Crystal record: Ir2Cu3Ni3 (P2/c)

This crystal was modelled from IrCo3 (R-3m; itself made from Co by substitution) by replacing Co by Ni, then making a 2 + 2 superlattice of Ni and Cu (11-20) planes ({110} on the underlying cubic axes).

Structure relaxed by PBE in a DFT program. Also run on that structure: r2SCAN+rVV10. Relaxed separately: the machine-learned potential PET-OMat-S.

Computing times, on virtual CPUs of a shared Intel Xeon (Granite Rapids) server
Method | k-points | One run
PBE | 7×6×4 | 91 s on 16 CPUs
r2SCAN+rVV10 | 7×6×4 | 3 min on 6 CPUs
PET-OMat-S | n/a | under 1 s on 1 CPU
One run is the wall time to compute the 16-atom cell from scratch, at fixed geometry with those k-points, plus any analysis of its bands, orbitals and charges, which differs between methods.

The density of states is a broadened average over interpolated bands, and can be 20% or more from the value at the Fermi level itself. The spins were started parallel, and another order may lie lower.

The crystal is monoclinic (P2/c). Its primitive cell in extended XYZ format, in Å:
16
Lattice="-0.8288 4.4745 0 0 0 5.2812 8.4393 -0.0056 0" pbc="T T T"
Cu 1.394 3.33 5.271
Cu 1.809 1.092 1.33
Cu 0 0 5.253
Cu -0.414 2.237 1.348
Cu 6.216 1.139 5.271
Cu 5.802 3.377 1.33
Ni 1.437 3.362 2.668
Ni 1.851 1.125 3.933
Ni 0 0 2.708
Ni -0.414 2.237 3.893
Ni 6.174 1.107 2.668
Ni 5.759 3.344 3.933
Ir 3.805 2.234 5.281
Ir 3.805 2.234 2.641
Ir 4.22 -0.003 1.321
Ir 4.22 -0.003 3.961

Property | Method and value
Formation energy (eV/atom) | PBE gives 0.077, PET-OMat-S gives 0.077
Spin moment per atom (μB) | PBE gives 0.24, r2SCAN+rVV10 gives 0.37
Volume per atom (Å³) | PBE gives 12.46, PET-OMat-S gives 12.37
Bulk modulus (GPa) | PET-OMat-S gives 203
Density of states within 0.4 eV of E_F (states/eV per atom) | PBE gives 1.19, r2SCAN+rVV10 gives 0.89

It has no band gap in PBE, and the states at the Fermi level are mainly Ni d and Ir d.

At 0 K, PET-OMat-S finds no imaginary vibration in a supercell of 64 atoms. In PBE it is unstable against its elements.